Relaxed structures: NbW2

One point defect at a time was put into strained NbW2: Nb vacancy; W-on-Nb antisite; H interstitial. The perfect cell has 27 atoms. Its lattice was held, and the atoms relaxed.

NbW2 (I4/mmm), under -1.6% of biaxial strain in the (001) plane, relaxed in PBE (GPAW):
{"group": "I4/mmm", "cell": {"a": 3.164, "c": 9.805}, "sites": [["Nb", "2a", 0, 0, 0], ["W", "4e", 0, 0, 0.3299]]}

A neutral Nb vacancy in NbW2 (I4/mmm), under -1.6% of biaxial strain in the (001) plane, 27-atom cell, relaxed in PBE (GPAW):
{"group": "I4/mmm", "cell": {"a": 9.491, "c": 9.805}, "sites": [["Nb", "8h", 0.1682, 0.1682, 0.5], ["Nb", "8i", 0, 0.3322, 0], ["W", "4e", 0, 0, 0.3299], ["W", "16m", 0.1641, 0.1641, 0.1699], ["W", "16n", 0, 0.3327, 0.3292]]}

A neutral W-on-Nb antisite in NbW2 (I4/mmm), under -1.6% of biaxial strain in the (001) plane, 27-atom cell, relaxed in PBE (GPAW):
{"group": "I4/mmm", "cell": {"a": 9.491, "c": 9.805}, "sites": [["Nb", "8h", 0.1666, 0.1666, 0.5], ["Nb", "8i", 0, 0.3329, 0], ["W", "2a", 0, 0, 0], ["W", "4e", 0, 0, 0.3294], ["W", "16m", 0.1658, 0.1658, 0.1688], ["W", "16n", 0, 0.3332, 0.3297]]}

A neutral H interstitial in NbW2 (I4/mmm), under -1.6% of biaxial strain in the (001) plane, 27-atom cell, relaxed in PBE (GPAW):
{"group": "Imm2", "cell": {"a": 9.491, "b": 9.805, "c": 9.491}, "sites": [["H", "2b", 0, 0.5, 0.9439], ["Nb", "2a", 0, 0, 0.333], ["Nb", "2a", 0, 0, 0.6657], ["Nb", "2a", 0, 0, 0.9994], ["Nb", "4c", 0.1664, 0.5, 0.4992], ["Nb", "4c", 0.1672, 0.5, 0.1667], ["Nb", "4c", 0.1693, 0.5, 0.8308], ["W", "4d", 0, 0.3227, 0.0011], ["W", "4d", 0, 0.3293, 0.6658], ["W", "4d", 0, 0.3298, 0.3326], ["W", "8e", 0.1669, 0.1702, 0.4994], ["W", "8e", 0.167, 0.1692, 0.1664], ["W", "8e", 0.1671, 0.1693, 0.8323]]}
